Relaxed structures: Sc5Sb4Bi

The amount of Sn in Sc5Sb4Bi was varied, by putting it in place of one Sb atom (site 2 of 2) in cells of 20 and 10 atoms. In each cell the atoms and the lattice relaxed.

Sn substituting for Sb (site 2 of 2) in Sc5Sb4Bi (Immm), 12.5% Sn, relaxed in r2SCAN:
20
Lattice="-4.1692 5.9071 0 4.1759 5.9118 0 2.0879 2.9559 -10.4636" pbc="T T T"
Bi 2.093 11.82 -10.46
Sb 0.005 8.864 -8.375
Sb 4.178 8.867 -8.369
Sc 0.004 5.911 -8.309
Sc 4.176 5.911 -8.309
Sb 2.09 5.911 -6.256
Sc -2.076 8.863 -6.284
Sc 2.086 8.865 -6.284
Sb 2.093 11.82 -6.257
Sb 0.002 2.955 -4.208
Sc 0.003 5.917 -4.174
Sn 0.005 8.864 -4.212
Sc 0.007 11.812 -4.174
Sc -2.074 8.863 -2.158
Sc 2.084 8.865 -2.158
Sb -2.083 5.908 -2.089
Sb 2.09 5.911 -2.089
Bi 0.002 2.955 -0.005
Sc -4.169 5.906 -0.001
Sc 0.003 5.91 -0.001

Sn substituting for Sb (site 2 of 2) in Sc5Sb4Bi (Immm), 12.5% Sn, relaxed in PBEsol:
20
Lattice="-4.1183 5.832 0 4.1181 5.8318 0 2.059 2.9159 -10.3281" pbc="T T T"
Bi 2.059 11.664 -10.325
Sb 0 8.748 -8.268
Sb 4.118 8.748 -8.265
Sc 0 5.835 -8.193
Sc 0 11.661 -8.193
Sc 2.058 2.916 -6.214
Sb 2.059 5.832 -6.169
Sc 2.06 8.748 -6.214
Sb 2.059 11.664 -6.169
Sb 0 2.916 -4.158
Sn 0 8.748 -4.163
Sc 0 5.83 -4.118
Sc 4.118 5.834 -4.118
Sb -2.059 5.832 -2.062
Sb 2.059 5.832 -2.061
Sc -2.057 8.748 -2.129
Sc 2.057 8.747 -2.129
Bi 0 2.916 -0.003
Sc -4.117 5.83 -0.002
Sc -0.002 5.834 -0.002

Sn substituting for Sb (site 2 of 2) in Sc5Sb4Bi (Immm), 25% Sn, relaxed in r2SCAN:
10
Lattice="4.1501 0 0 0 5.9181 0 2.075 -2.9591 10.5132" pbc="T T T"
Bi 4.15 2.959 0.006
Sb 2.075 0 2.093
Sc 2.075 2.959 2.175
Sc 4.15 0 4.167
Sb 4.15 2.959 4.229
Sn 2.075 0 6.283
Sc 2.075 2.959 6.319
Sc 4.15 0 8.377
Sb 4.15 2.959 8.414
Sc 2.075 2.959 10.503

Sn substituting for Sb (site 2 of 2) in Sc5Sb4Bi (Immm), 25% Sn, relaxed in PBEsol:
10
Lattice="4.1009 0 0 0 5.8412 0 2.0505 -2.9206 10.3654" pbc="T T T"
Bi 4.101 2.921 0.007
Sb 2.05 0 2.06
Sc 2.05 2.921 2.153
Sc 4.101 0 4.097
Sb 4.101 2.921 4.178
Sn 2.05 0 6.19
Sc 2.05 2.921 6.233
Sc 4.101 0 8.261
Sb 4.101 2.921 8.294
Sc 2.05 2.921 10.354
